Relaxed structures: Sr3NBi

In Sr3NBi, one N atom in 7 was replaced by P or Ge. All runs used one cell of 35 atoms, in which the atoms and the lattice relaxed.

Sr3NBi (Pm-3m), relaxed in r2SCAN+D3(BJ)-ATM:
{"group": "Pm-3m", "cell": {"a": 5.199}, "sites": [["Bi", "1a", 0, 0, 0], ["N", "1b", 0.5, 0.5, 0.5], ["Sr", "3c", 0, 0.5, 0.5]]}

P substituting for N in Sr3NBi (Pm-3m), 1 in 7, relaxed in r2SCAN:
{"group": "R-3", "cell": {"a": 19.817, "c": 9.178}, "sites": [["Bi", "3b", 0, 0, 0.5], ["Bi", "18f", 0.0478, 0.8084, 0.1675], ["N", "18f", 0.0491, 0.8079, 0.6621], ["P", "3a", 0, 0, 0], ["Sr", "9d", 0, 0.5, 0.5], ["Sr", "18f", 0.0222, 0.4024, 0.8348], ["Sr", "18f", 0.0245, 0.8976, 0.8195], ["Sr", "18f", 0.073, 0.2174, 0.4997]]}

P substituting for N in Sr3NBi (Pm-3m), 1 in 7, relaxed in PBEsol:
{"group": "R-3", "cell": {"a": 19.613, "c": 9.083}, "sites": [["Bi", "3b", 0, 0, 0.5], ["Bi", "18f", 0.0477, 0.8087, 0.1671], ["N", "18f", 0.0491, 0.8078, 0.6618], ["P", "3a", 0, 0, 0], ["Sr", "9d", 0, 0.5, 0.5], ["Sr", "18f", 0.0224, 0.4025, 0.8351], ["Sr", "18f", 0.0246, 0.8977, 0.8196], ["Sr", "18f", 0.0729, 0.2173, 0.4998]]}

P substituting for N in Sr3NBi (Pm-3m), 1 in 7, relaxed in r2SCAN+D3(BJ)-ATM:
{"group": "R-3", "cell": {"a": 19.722, "c": 9.133}, "sites": [["Bi", "3b", 0, 0, 0.5], ["Bi", "18f", 0.0478, 0.8085, 0.1673], ["N", "18f", 0.0491, 0.8078, 0.6618], ["P", "3a", 0, 0, 0], ["Sr", "9d", 0, 0.5, 0.5], ["Sr", "18f", 0.0224, 0.4025, 0.835], ["Sr", "18f", 0.0245, 0.8977, 0.8196], ["Sr", "18f", 0.0729, 0.2173, 0.4998]]}

Ge substituting for N in Sr3NBi (Pm-3m), 1 in 7, spin-polarized, relaxed in r2SCAN:
{"group": "R-3", "cell": {"a": 19.934, "c": 9.167}, "sites": [["Bi", "3b", 0, 0, 0.5], ["Bi", "18f", 0.048, 0.8077, 0.1678], ["Ge", "3a", 0, 0, 0], ["N", "18f", 0.0495, 0.8076, 0.6613], ["Sr", "9d", 0, 0.5, 0.5], ["Sr", "18f", 0.0216, 0.4017, 0.8351], ["Sr", "18f", 0.0244, 0.8952, 0.8188], ["Sr", "18f", 0.0733, 0.2181, 0.4999]]}

Ge substituting for N in Sr3NBi (Pm-3m), 1 in 7, spin-polarized, relaxed in PBEsol:
{"group": "R-3", "cell": {"a": 19.723, "c": 9.074}, "sites": [["Bi", "3b", 0, 0, 0.5], ["Bi", "18f", 0.0478, 0.8083, 0.1673], ["Ge", "3a", 0, 0, 0], ["N", "18f", 0.0495, 0.8075, 0.661], ["Sr", "9d", 0, 0.5, 0.5], ["Sr", "18f", 0.0219, 0.4019, 0.8353], ["Sr", "18f", 0.0247, 0.8955, 0.8183], ["Sr", "18f", 0.0732, 0.2181, 0.4998]]}

Ge substituting for N in Sr3NBi (Pm-3m), 1 in 7, spin-polarized, relaxed in r2SCAN+D3(BJ)-ATM:
{"group": "R-3", "cell": {"a": 19.835, "c": 9.123}, "sites": [["Bi", "3a", 0, 0, 0], ["Bi", "18f", 0.0479, 0.24, 0.6676], ["Ge", "3b", 0, 0, 0.5], ["N", "18f", 0.0495, 0.2419, 0.1611], ["Sr", "9e", 0, 0.5, 0], ["Sr", "18f", 0.0218, 0.62, 0.3353], ["Sr", "18f", 0.0244, 0.1291, 0.3187], ["Sr", "18f", 0.0732, 0.8552, 0.9999]]}
